Relaxed structures: Mo6PtAl

In Mo6PtAl, every Mo atom was replaced by Nb, Ta or W. Each began in the structure of Mo6PtAl, and the atoms and the lattice relaxed within its symmetry.

Nb6PtAl (Pm-3), held on the lattice of Mo6PtAl, relaxed in PBE (VASP):
{"group": "Pm-3", "cell": {"a": 4.991}, "sites": [["Al", "1b", 0.5, 0.5, 0.5], ["Nb", "6g", 0, 0.2492, 0.5], ["Pt", "1a", 0, 0, 0]]}
